Relaxed structures: C6H12N2O4

In C6H12N2O4, every O atom was replaced by S or Te. Each began in the structure of C6H12N2O4, and the atoms and the lattice relaxed within its symmetry.

C6H12N2O4 (P-1), relaxed in rVV10 (VASP):
{"group": "P-1", "cell": {"a": 5.027, "b": 5.631, "c": 7.128, "alpha": 92.23, "beta": 102.96, "gamma": 99.72}, "sites": [["C", "2i", 0.1063, 0.4206, 0.5371], ["C", "2i", 0.115, 0.0491, 0.067], ["C", "2i", 0.3247, 0.9075, 0.1659], ["H", "2i", 0.0085, 0.2295, 0.5253], ["H", "2i", 0.0993, 0.4566, 0.828], ["H", "2i", 0.1608, 0.2436, 0.1053], ["H", "2i", 0.267, 0.4397, 0.4542], ["H", "2i", 0.3229, 0.6852, 0.7585], ["H", "2i", 0.4134, 0.41, 0.7891], ["N", "2i", 0.2425, 0.497, 0.7434], ["O", "2i", 0.263, 0.6746, 0.1462], ["O", "2i", 0.4418, 0.9763, 0.7378]]}

C6H12N2O4 (P-1), relaxed in r2SCAN+D3(BJ) (VASP):
{"group": "P-1", "cell": {"a": 4.991, "b": 5.585, "c": 7.071, "alpha": 91.65, "beta": 103.02, "gamma": 100.09}, "sites": [["C", "2i", 0.1049, 0.4193, 0.5378], ["C", "2i", 0.115, 0.0497, 0.067], ["C", "2i", 0.3258, 0.9077, 0.1655], ["H", "2i", 0.0031, 0.2284, 0.5284], ["H", "2i", 0.1012, 0.4577, 0.8287], ["H", "2i", 0.1598, 0.2447, 0.1052], ["H", "2i", 0.2644, 0.4351, 0.4533], ["H", "2i", 0.3249, 0.6862, 0.7561], ["H", "2i", 0.4145, 0.4099, 0.7896], ["N", "2i", 0.2437, 0.497, 0.7431], ["O", "2i", 0.2647, 0.675, 0.1441], ["O", "2i", 0.4419, 0.976, 0.7368]]}

C6H12N2O4 (P-1), relaxed in PBEsol+D3(BJ) (our DFT code):
{"group": "P-1", "cell": {"a": 4.928, "b": 5.574, "c": 7.247, "alpha": 91.04, "beta": 103.32, "gamma": 100.52}, "sites": [["C", "2i", 0.1052, 0.4198, 0.5397], ["C", "2i", 0.1157, 0.0502, 0.0667], ["C", "2i", 0.3277, 0.9081, 0.1659], ["H", "2i", 0.0001, 0.2263, 0.5295], ["H", "2i", 0.0925, 0.4526, 0.8219], ["H", "2i", 0.1594, 0.2475, 0.1031], ["H", "2i", 0.2702, 0.4349, 0.4584], ["H", "2i", 0.3246, 0.6902, 0.7528], ["H", "2i", 0.4189, 0.4099, 0.7873], ["N", "2i", 0.2417, 0.4966, 0.7396], ["O", "2i", 0.2642, 0.675, 0.1469], ["O", "2i", 0.4367, 0.9761, 0.7382]]}

C6H12N2S4 (P-1), relaxed in rVV10 (VASP):
{"group": "P-1", "cell": {"a": 5.69, "b": 6.599, "c": 7.46, "alpha": 68.95, "beta": 74.03, "gamma": 83.55}, "sites": [["C", "2i", 0.111, 0.4263, 0.4836], ["C", "2i", 0.1158, 0.0335, 0.9465], ["C", "2i", 0.2881, 0.922, 0.826], ["H", "2i", 0.059, 0.2636, 0.5016], ["H", "2i", 0.1814, 0.1804, 0.9511], ["H", "2i", 0.1857, 0.5239, 0.1689], ["H", "2i", 0.224, 0.4106, 0.5859], ["H", "2i", 0.3244, 0.6779, 0.2515], ["H", "2i", 0.4337, 0.4277, 0.2604], ["N", "2i", 0.2691, 0.5202, 0.2779], ["S", "2i", 0.1996, 0.6903, 0.8092], ["S", "2i", 0.4282, 0.9753, 0.293]]}

C6H12N2S4 (P-1), relaxed in r2SCAN+D3(BJ) (VASP):
{"group": "P-1", "cell": {"a": 5.671, "b": 6.487, "c": 7.505, "alpha": 69.24, "beta": 73.83, "gamma": 83.19}, "sites": [["C", "2i", 0.1114, 0.4258, 0.4828], ["C", "2i", 0.1144, 0.0352, 0.9464], ["C", "2i", 0.2896, 0.9219, 0.8267], ["H", "2i", 0.0606, 0.2592, 0.5062], ["H", "2i", 0.1737, 0.5119, 0.1752], ["H", "2i", 0.1771, 0.1854, 0.95], ["H", "2i", 0.2291, 0.4159, 0.5787], ["H", "2i", 0.3144, 0.6763, 0.2462], ["H", "2i", 0.4281, 0.4242, 0.2584], ["N", "2i", 0.2615, 0.5158, 0.2773], ["S", "2i", 0.2056, 0.6885, 0.8083], ["S", "2i", 0.4287, 0.9743, 0.2884]]}

C6H12N2S4 (P-1), relaxed in PBEsol+D3(BJ) (our DFT code):
{"group": "P-1", "cell": {"a": 5.556, "b": 6.524, "c": 7.246, "alpha": 68.23, "beta": 74.5, "gamma": 83.59}, "sites": [["C", "2i", 0.1126, 0.4265, 0.4838], ["C", "2i", 0.1183, 0.0337, 0.9464], ["C", "2i", 0.2901, 0.9226, 0.8235], ["H", "2i", 0.0593, 0.2615, 0.5003], ["H", "2i", 0.1858, 0.182, 0.9534], ["H", "2i", 0.1918, 0.5348, 0.1602], ["H", "2i", 0.225, 0.4053, 0.5944], ["H", "2i", 0.3314, 0.6849, 0.2542], ["H", "2i", 0.4443, 0.43, 0.26], ["N", "2i", 0.2749, 0.5248, 0.2773], ["S", "2i", 0.1944, 0.6915, 0.8067], ["S", "2i", 0.4216, 0.9754, 0.3006]]}

C6H12N2Te4 (P-1), relaxed in rVV10 (VASP):
{"group": "P-1", "cell": {"a": 5.454, "b": 6.438, "c": 9.702, "alpha": 86.29, "beta": 84.43, "gamma": 71.92}, "sites": [["C", "2i", 0.0762, 0.9762, 0.9352], ["C", "2i", 0.096, 0.5655, 0.4932], ["C", "2i", 0.228, 0.0919, 0.8699], ["H", "2i", 0.0071, 0.7313, 0.531], ["H", "2i", 0.0353, 0.6501, 0.2826], ["H", "2i", 0.0661, 0.835, 0.8811], ["H", "2i", 0.265, 0.4811, 0.5508], ["H", "2i", 0.3004, 0.4313, 0.3074], ["H", "2i", 0.3024, 0.6931, 0.3313], ["N", "2i", 0.1894, 0.5854, 0.344], ["Te", "2i", 0.2611, 0.3919, 0.9342], ["Te", "2i", 0.4731, 0.9981, 0.6823]]}

C6H12N2Te4 (P-1), relaxed in r2SCAN+D3(BJ) (VASP):
{"group": "P-1", "cell": {"a": 5.407, "b": 6.392, "c": 9.737, "alpha": 86.48, "beta": 83.4, "gamma": 71.3}, "sites": [["C", "2i", 0.0756, 0.9771, 0.9346], ["C", "2i", 0.0976, 0.5639, 0.4926], ["C", "2i", 0.2256, 0.0947, 0.869], ["H", "2i", 0.0099, 0.7299, 0.533], ["H", "2i", 0.0314, 0.6556, 0.2868], ["H", "2i", 0.0673, 0.836, 0.8801], ["H", "2i", 0.2691, 0.4749, 0.5464], ["H", "2i", 0.2977, 0.431, 0.3053], ["H", "2i", 0.3038, 0.691, 0.331], ["N", "2i", 0.1884, 0.5857, 0.3441], ["Te", "2i", 0.2575, 0.3914, 0.9339], ["Te", "2i", 0.47, 0.0013, 0.6822]]}

C6H12N2Te4 (P-1), relaxed in PBEsol+D3(BJ) (our DFT code):
{"group": "P-1", "cell": {"a": 5.341, "b": 6.288, "c": 9.342, "alpha": 86.09, "beta": 85.41, "gamma": 70.92}, "sites": [["C", "2i", 0.0771, 0.9753, 0.934], ["C", "2i", 0.0942, 0.568, 0.495], ["C", "2i", 0.232, 0.0928, 0.8693], ["H", "2i", 0.0057, 0.2605, 0.4674], ["H", "2i", 0.0355, 0.6591, 0.2776], ["H", "2i", 0.0651, 0.8322, 0.8761], ["H", "2i", 0.265, 0.483, 0.5608], ["H", "2i", 0.3062, 0.426, 0.3077], ["H", "2i", 0.3109, 0.6956, 0.3329], ["N", "2i", 0.1931, 0.5871, 0.3444], ["Te", "2i", 0.2613, 0.3939, 0.9365], ["Te", "2i", 0.4787, 0.9999, 0.6806]]}
